Computed properties of TiCu (R-3m)

This crystal was derived from TiCu (P-6m2; itself made from Ti by substitution) by relaxing it anew from the CuPt type structure.

VASP relaxed the cell in PBEsol, with PBE PAW potentials (Ti_sv, Cu), a 500 eV cutoff, Gaussian smearing of 0.1 eV. A copy was also relaxed with the machine-learned potential SevenNet-l3i5.

Computing times, on virtual CPUs of a shared server
Method | k-points | One run
PBEsol (VASP) | 16×16×16 | 3.3 min on 1 CPU
r2SCAN (VASP) | 16×16×16 | 12 min on 2 CPUs
SevenNet-l3i5 | n/a | under 1 s on 1 CPU
One run is the wall time to compute the 2-atom cell from scratch, at fixed geometry with those k-points, plus any analysis of its bands, orbitals and charges, which differs between methods.

A machine-learned potential finds that this structure, once disturbed, distorts and gains at least 120 meV per atom. The density of states is a broadened average over interpolated bands, and can be 20% or more from the value at the Fermi level itself. The Fermi velocity is from interpolated bands, which at times puts it 10 to 20% too low.

Formation energy (eV/atom): PBEsol gives 0.106, SevenNet-l3i5 gives 0.155
Volume per atom (Å³): PBEsol gives 13.83, SevenNet-l3i5 gives 14.93
Density of states at E_F (states/eV per atom): PBEsol gives 1.14
Mean Fermi velocity (10⁵ m/s): PBEsol gives 3.7

It has no band gap in PBEsol, and the states at the Fermi level are mainly Ti d.

At 0 K, SevenNet-l3i5 finds almost no stiffness against one strain. In PBEsol another structure, of space group P4/nmm, lies 248 meV/atom lower.

The crystal is trigonal (R-3m). Its primitive cell in extended XYZ format, in Å:
2
Lattice="1.3299 0.7678 4.5158 -1.3299 0.7678 4.5158 0 -1.5357 4.5158" pbc="T T T"
Ti 0 0 0
Cu 0 0 6.774